Relaxed structures: ZrTiSi4

In ZrTiSi4, every Ti atom was replaced by Nb, Hf or Ta. Each began in the structure of ZrTiSi4, and the atoms and the lattice relaxed within its symmetry.

ZrNbSi4 (C2/m), relaxed in PBEsol (VASP):
{"group": "C2/m", "cell": {"a": 14.25, "b": 3.604, "c": 7.232, "beta": 90.03}, "sites": [["Nb", "4i", 0.1083, 0, 0.1216], ["Si", "4i", 0.0551, 0.5, 0.368], ["Si", "4i", 0.0583, 0.5, 0.8812], ["Si", "4i", 0.2488, 0.5, 0.1241], ["Si", "4i", 0.2489, 0, 0.3728], ["Zr", "4i", 0.1044, 0, 0.6262]]}

ZrHfSi4 (C2/m), relaxed in PBEsol (VASP):
{"group": "C2/m", "cell": {"a": 14.463, "b": 3.657, "c": 7.31, "beta": 90.0}, "sites": [["Hf", "4i", 0.1047, 0, 0.1246], ["Si", "4i", 0.0542, 0.5, 0.8758], ["Si", "4i", 0.0548, 0.5, 0.3742], ["Si", "4i", 0.2495, 0, 0.3742], ["Si", "4i", 0.2496, 0.5, 0.1244], ["Zr", "4i", 0.1046, 0, 0.6254]]}

ZrTaSi4 (C2/m), relaxed in PBEsol (VASP):
{"group": "C2/m", "cell": {"a": 14.223, "b": 3.611, "c": 7.226, "beta": 90.0}, "sites": [["Si", "4i", 0.0556, 0.5, 0.6323], ["Si", "4i", 0.0585, 0.5, 0.1187], ["Si", "4i", 0.2486, 0.5, 0.8758], ["Si", "4i", 0.249, 0, 0.6274], ["Ta", "4i", 0.1088, 0, 0.8778], ["Zr", "4i", 0.1043, 0, 0.3737]]}

ZrHfSi4 (C2/m), held on the lattice of ZrTiSi4, relaxed in r2SCAN (VASP):
{"group": "C2/m", "cell": {"a": 14.258, "b": 3.616, "c": 7.231, "beta": 90.09}, "sites": [["Hf", "4i", 0.1044, 0, 0.1245], ["Si", "4i", 0.0537, 0.5, 0.8759], ["Si", "4i", 0.0543, 0.5, 0.3741], ["Si", "4i", 0.2494, 0, 0.3741], ["Si", "4i", 0.2495, 0.5, 0.1241], ["Zr", "4i", 0.1045, 0, 0.6254]]}

ZrHfSi4 (C2/m), held on the lattice of ZrTiSi4, relaxed in PBEsol (VASP):
{"group": "C2/m", "cell": {"a": 13.977, "b": 3.606, "c": 7.22, "beta": 90.09}, "sites": [["Hf", "4i", 0.1034, 0, 0.1245], ["Si", "4i", 0.0561, 0.5, 0.8757], ["Si", "4i", 0.0568, 0.5, 0.3743], ["Si", "4i", 0.2494, 0, 0.3742], ["Si", "4i", 0.2497, 0.5, 0.1242], ["Zr", "4i", 0.1034, 0, 0.6254]]}
